Computed properties of CsTlIn2ICl3 (Pm)

CsTlIn2ICl3 was derived from RbTlIn2I4 (P2/m) by replacing 75% of the I by Cl in an ordered pattern, then replacing Rb by Cs.

Our DFT code relaxed the cell in PBEsol, with our DFT code's soft PAW datasets, plane waves to 420 eV, Gaussian smearing of 0.02 eV. That geometry also served for the hybrid HSE06 (VASP). A copy was also relaxed with the machine-learned potential PET-OMat-S.

Computing times, on virtual CPUs of a shared AMD EPYC server
Method | k-points | One run
PBEsol (our DFT code) | 3×5×3 | 43 s on 1 CPU
HSE06 (VASP) | 2×3×2 | not given
HSE12 (VASP) | 2×3×2 | not given
PET-OMat-S | n/a | under 1 s on 1 CPU
One run is the wall time to compute the 8-atom cell from scratch, at fixed geometry with those k-points, plus any analysis of its bands, orbitals and charges, which differs between methods.

Spin-orbit coupling is left out of the properties listed below, though the crystal holds I and Tl. The formation energy's elemental references include the I2 molecule.

Monoclinic, Pm (No. 6), with a = 7.701 Å, b = 4.522 Å, c = 8.739 Å, β = 107.9°
Cs 1a (0.910, 0, 0.980)
In 1b (0.472, 1/2, 0.966), 1a (0.521, 0, 0.497)
Cl 1a (0.259, 0, 0.808), 1a (0.783, 0, 0.326), 1b (0.755, 1/2, 0.687)
I 1b (0.272, 1/2, 0.221)
Tl 1b (0.028, 1/2, 0.514)

Property | Method and value
Band gap (eV) | PBEsol gives 2.14, HSE06 gives 2.94
Formation energy (eV/atom) | PBEsol gives −1.041, PET-OMat-S gives −1.184
Volume per atom (Å³) | PBEsol gives 36.19, PET-OMat-S gives 41.49
Bulk modulus (GPa) | PBEsol gives 10, PET-OMat-S gives 8
Harmonic-mean electron mass (m_e) | PBEsol gives 0.520
Long-wavelength refractive index | PBEsol gives 2.10

In PBEsol the gap is indirect; the valence edge is mainly In s, Cl p and I p; the conduction edge is mainly In p and Tl p. r2SCAN in the program GPAW has no result, as its relaxation didn't settle in 14 steps. r2SCAN in our DFT code has no result, as it relaxes the parent to another structure.

At 0 K, PBEsol finds a vibration that is very soft or unstable.